Relaxed structures: FePdNi3

Films of FePdNi3 were cut with (001) or (100) faces. Each has the bulk's composition, and bare surfaces. Indices refer to the conventional cell of the ordered crystal (P-1). The in-plane lattice was held at the bulk's, and all atoms relaxed.

The (001) surface of FePdNi3 (P-1), 10.7 Å film, spin-polarized, relaxed in r2SCAN:
20
Lattice="5.17 0.0171 0 -1.2751 4.2227 0 0 0 22.7984" pbc="T T F"
Ni 3.863 2.647 6.606
Fe 1.292 2.723 6.577
Ni 0.01 0.83 7.49
Ni 2.55 0.843 7.543
Pd 0.003 3.142 8.701
Pd 2.587 3.182 8.703
Ni 1.284 1.2 9.821
Ni 3.856 1.234 9.837
Ni 1.323 3.564 10.926
Fe 3.92 3.651 10.946
Fe 2.555 1.614 11.853
Ni -0.018 1.684 11.872
Ni 0.02 4.048 12.977
Ni 2.618 4.031 12.962
Pd 1.302 2.105 14.097
Pd 3.888 2.083 14.096
Ni 0.03 0.182 15.255
Ni 2.57 0.195 15.308
Fe 0.013 2.525 16.221
Ni 2.611 2.618 16.192

The (001) surface of FePdNi3 (P-1), 10.7 Å film, spin-polarized, relaxed in PBEsol:
20
Lattice="5.1229 0.0001 0 -1.2772 4.1908 0 0 0 22.7984" pbc="T T F"
Ni 3.823 2.644 6.647
Fe 1.282 2.657 6.617
Ni 0.013 0.818 7.502
Ni 2.548 0.823 7.559
Pd -0.004 3.118 8.724
Pd 2.559 3.147 8.731
Ni 1.263 1.188 9.829
Ni 3.825 1.212 9.851
Ni 1.299 3.531 10.926
Fe 3.871 3.597 10.958
Fe 2.528 1.602 11.84
Ni -0.023 1.668 11.872
Ni 2.573 3.986 12.947
Ni 0.013 4.011 12.97
Pd 1.28 2.081 14.074
Pd 3.839 2.052 14.068
Ni 0.005 0.185 15.24
Ni 2.54 0.19 15.296
Fe -0.006 2.542 16.181
Ni 2.576 2.554 16.151

The (100) surface of FePdNi3 (P-1), 8.2 Å film, spin-polarized, relaxed in r2SCAN:
20
Lattice="5.6475 -0.005 0 -1.177 5.0342 0 0 0 20.4512" pbc="T T F"
Ni 4.293 2.288 6.618
Ni 3.729 4.794 6.571
Fe 2.836 0.592 7.351
Ni 2.266 3.149 7.433
Pd 0.508 1.416 8.019
Pd -0.068 3.937 8.098
Ni 3.242 4.776 9.022
Fe 3.83 2.252 9.103
Ni 2.192 0.532 9.829
Ni 1.619 3.029 9.828
Ni -0.097 1.295 10.622
Ni -0.702 3.832 10.623
Fe 2.735 4.604 11.348
Ni 3.323 2.08 11.43
Pd 1.586 0.41 12.432
Pd 0.986 2.923 12.353
Ni 4.299 3.706 13.019
Fe 4.906 1.23 13.1
Ni 2.272 4.568 13.833
Ni 2.836 2.061 13.88

The (100) surface of FePdNi3 (P-1), 8.2 Å film, spin-polarized, relaxed in PBEsol:
20
Lattice="5.6129 0 0 -1.1653 4.9886 0 0 0 20.4512" pbc="T T F"
Ni 3.685 4.793 6.623
Ni 4.263 2.294 6.651
Fe 2.828 0.64 7.42
Ni 2.23 3.14 7.45
Pd 0.509 1.431 8.061
Pd -0.078 3.926 8.109
Ni 3.226 4.743 9.033
Fe 3.791 2.245 9.076
Ni 2.188 0.529 9.839
Ni 1.612 3.014 9.834
Ni -0.105 1.283 10.612
Ni -0.694 3.787 10.617
Ni 3.305 2.058 11.418
Fe 2.74 4.556 11.375
Pd 0.996 2.875 12.342
Pd 1.574 0.381 12.39
Fe 4.868 1.172 13.031
Ni 4.301 3.661 13.001
Ni 2.846 2.008 13.828
Ni 2.268 4.507 13.8
